Computed properties of Al4Ga2NP2As3 (Cm)

This crystal was built from Ga6NP2As3 (Cm; itself made from GaP by substitution) by replacing 66.7% of the Ga by Al in an ordered pattern.

The geometry is from r2SCAN (our DFT code, 500 eV cutoff) under symmetry constraints. Single-point runs followed with the hybrid HSE06 (our DFT code).

Computing times, on virtual CPUs of a shared Intel Xeon (Granite Rapids) server
Method | k-points | One run
r2SCAN (our DFT code) | 7×7×3 | 2.5 min on 2 CPUs
r2SCAN (VASP) | 7×7×3 | not given
r2SCAN+D3(BJ) (our DFT code) | 7×7×3 | 2 min on 1 CPU
HSE06 (our DFT code) | 4×4×2 | 2.9 min on 4 CPUs
One run is the wall time to compute the 12-atom cell from scratch, at fixed geometry with those k-points, plus any analysis of its bands, orbitals and charges, which differs between methods.

The formation energy's elemental references include orthorhombic P.

Property | Method and value
Band gap (eV) | r2SCAN gives 0.36, HSE06 gives 0.73
Formation energy (eV/atom) | r2SCAN gives −0.551
Volume per atom (Å³) | r2SCAN gives 19.72
Harmonic-mean electron mass (m_e) | r2SCAN gives 0.149

In r2SCAN the gap is direct; the valence edge is mainly As p and P p. LDA in our DFT code disagrees on the band gap, giving 0.00 eV. Local-orbital PBE in the program CP2K disagrees on the band gap, giving 0.08 eV.

At 0 K, the machine-learned potential PET-MAD-S 1.6 finds it unstable, with imaginary vibration at the zone centre (down to 40i cm⁻¹). Its r2SCAN energy of mixing from Ga6NP2As3 and Al6NP2As3 in the Cm structure is +8 meV/atom.

{"space_group": "Cm (No. 8)", "abc_angstrom": [14.153, 3.839, 9.058], "angles": [90, 105.92, 90], "sites": [["N", "2a", 0.7642, 0, 0.8912], ["P", "2a", 0.4776, 0, 0.8404], ["P", "2a", 0.8185, 0, 0.5244], ["Ga", "2a", 0.278, 0, 0.0172], ["Al", "2a", 0.8716, 0, 0.7965], ["Al", "2a", 0.6326, 0, 0.7552], ["Ga", "2a", 0.2263, 0, 0.4422], ["Al", "2a", 0.9419, 0, 0.4001], ["Al", "2a", 0.5532, 0, 0.1003], ["As", "2a", 0.157, 0, 0.1639], ["As", "2a", 0.1036, 0, 0.5849], ["As", "2a", 0.4276, 0, 0.2317]]}